Relaxed structures: Ba3Sr

The outermost plane of Ba on both faces of a (001) film of Ba3Sr was replaced by Ca, La or Hg. The film has 16 atoms in its cell. They relaxed, at the in-plane lattice that an earlier step gave it.

A (001) film of Ba3Sr, about 14 Å thick ({110} on the underlying cubic axes), relaxed in PBEsol:
16
Lattice="8.3586 -0.0004 0 -2.8244 7.867 0 0 0 23.2746" pbc="T T F"
Ba -0.027 2.968 6.52
Ba 2.732 6.89 6.52
Ba -1.446 6.897 6.556
Sr 4.15 2.96 6.664
Ba 6.953 0.989 9.877
Sr 1.375 4.913 9.88
Ba 2.782 0.975 9.954
Ba 5.557 4.919 9.954
Ba -0.022 2.948 13.32
Ba 2.752 6.892 13.32
Sr 4.159 2.954 13.395
Ba -1.418 6.878 13.398
Sr 1.384 4.906 16.61
Ba 6.98 0.969 16.718
Ba 2.802 0.977 16.755
Ba 5.561 4.899 16.755

A (001) film of Ba3Sr, about 14 Å thick ({110} on the underlying cubic axes), relaxed in r2SCAN:
16
Lattice="8.3586 -0.0004 0 -2.8244 7.867 0 0 0 23.2746" pbc="T T F"
Ba -0.036 2.951 6.271
Ba 2.745 6.903 6.271
Ba -1.425 6.882 6.362
Sr 4.135 2.971 6.5
Ba 6.922 1.01 9.77
Sr 1.385 4.905 9.765
Ba 2.761 0.965 9.904
Ba 5.559 4.942 9.904
Ba -0.025 2.925 13.37
Ba 2.773 6.902 13.37
Sr 4.149 2.961 13.51
Ba -1.388 6.856 13.505
Sr 1.399 4.896 16.774
Ba 6.959 0.984 16.913
Ba 2.789 0.964 17.004
Ba 5.57 4.916 17.004

A (001) film of Ba3Sr, about 14 Å thick ({110} on the underlying cubic axes), with Ca for the outermost Ba, relaxed in PBEsol:
16
Lattice="8.3586 -0.0004 0 -2.8244 7.867 0 0 0 23.23" pbc="T T F"
Sr 4.188 2.933 6.664
Ca -1.49 6.928 6.838
Ca 0.027 3.06 6.899
Ca 2.663 6.808 6.899
Ba 2.777 0.993 9.89
Ba 6.965 0.98 9.868
Sr 1.354 4.927 9.936
Ba 5.537 4.917 9.89
Ba -0.003 2.95 13.34
Sr 4.18 2.939 13.294
Ba 2.757 6.873 13.34
Ba -1.431 6.886 13.362
Ca 2.871 1.059 16.331
Ca 5.508 4.806 16.331
Ca 7.024 0.938 16.392
Sr 1.346 4.933 16.566

A (001) film of Ba3Sr, about 14 Å thick ({110} on the underlying cubic axes), with Ca for the outermost Ba, relaxed in r2SCAN:
16
Lattice="8.3586 -0.0004 0 -2.8244 7.867 0 0 0 23.23" pbc="T T F"
Sr 4.186 2.935 6.459
Ca -1.481 6.922 6.644
Ca 0.028 3.059 6.742
Ca 2.664 6.806 6.742
Ba 2.779 0.997 9.788
Ba 6.962 0.982 9.812
Ba 5.535 4.914 9.788
Sr 1.355 4.927 9.87
Sr 4.18 2.94 13.36
Ba 0 2.953 13.442
Ba -1.427 6.884 13.418
Ba 2.755 6.869 13.442
Ca 2.87 1.06 16.488
Ca 5.506 4.807 16.488
Ca 7.015 0.945 16.586
Sr 1.348 4.931 16.771

A (001) film of Ba3Sr, about 14 Å thick ({110} on the underlying cubic axes), with La for the outermost Ba, relaxed in PBEsol:
16
Lattice="8.3586 -0.0004 0 -2.8244 7.867 0 0 0 23.23" pbc="T T F"
Sr 4.3 2.855 6.362
La 0.27 3.841 6.962
La 2.01 6.314 6.962
La -1.445 6.896 6.999
Ba 6.879 1.04 9.488
Ba 2.565 1.433 9.732
Ba 5.053 4.968 9.732
Sr 0.769 5.339 10.209
Sr 4.765 2.527 13.021
Ba 0.482 2.898 13.498
Ba 2.969 6.434 13.498
Ba -1.345 6.826 13.742
La 6.979 0.97 16.231
La 3.524 1.552 16.268
La 5.264 4.025 16.268
Sr 1.234 5.012 16.868

A (001) film of Ba3Sr, about 14 Å thick ({110} on the underlying cubic axes), with La for the outermost Ba, relaxed in r2SCAN:
16
Lattice="8.3586 -0.0004 0 -2.8244 7.867 0 0 0 23.23" pbc="T T F"
Sr 4.3 2.855 6.173
La 0.293 3.822 6.72
La 2.036 6.299 6.72
La -1.478 6.92 6.767
Ba 6.874 1.044 9.403
Ba 2.577 1.365 9.673
Ba 5.12 4.98 9.673
Sr 0.832 5.295 10.076
Sr 4.702 2.572 13.154
Ba 0.414 2.886 13.557
Ba 2.958 6.502 13.557
Ba -1.339 6.822 13.827
La 7.012 0.947 16.462
La 3.499 1.567 16.51
La 5.241 4.044 16.51
Sr 1.234 5.012 17.057

A (001) film of Ba3Sr, about 14 Å thick ({110} on the underlying cubic axes), with Hg for the outermost Ba, relaxed in PBEsol:
16
Lattice="8.3586 -0.0004 0 -2.8244 7.867 0 0 0 23.23" pbc="T T F"
Sr 3.925 3.119 6.71
Hg -1.376 3.94 7.513
Hg 1.361 7.83 7.513
Hg -1.323 6.811 8.063
Ba 7.147 0.852 8.79
Sr 1.277 4.982 9.248
Ba 2.88 1.064 10.317
Ba 5.506 4.796 10.317
Ba 0.028 3.07 12.913
Ba 2.654 6.803 12.913
Sr 4.258 2.885 13.982
Ba -1.612 7.014 14.44
Hg 6.858 1.056 15.167
Hg 4.173 0.036 15.717
Hg 6.91 3.927 15.717
Sr 1.61 4.748 16.52

A (001) film of Ba3Sr, about 14 Å thick ({110} on the underlying cubic axes), with Hg for the outermost Ba, relaxed in r2SCAN:
16
Lattice="8.3586 -0.0004 0 -2.8244 7.867 0 0 0 23.23" pbc="T T F"
Sr 3.865 3.161 6.459
Hg -1.409 3.947 7.31
Hg 1.343 7.859 7.31
Hg -1.308 6.8 7.886
Ba 7.183 0.827 8.524
Sr 1.281 4.979 9.112
Ba 2.902 1.065 10.232
Ba 5.513 4.776 10.232
Ba 0.022 3.091 12.998
Ba 2.633 6.802 12.998
Sr 4.254 2.887 14.118
Ba -1.649 7.04 14.706
Hg 6.842 1.067 15.344
Hg 4.191 0.008 15.92
Hg 6.943 3.92 15.92
Sr 1.669 4.706 16.771
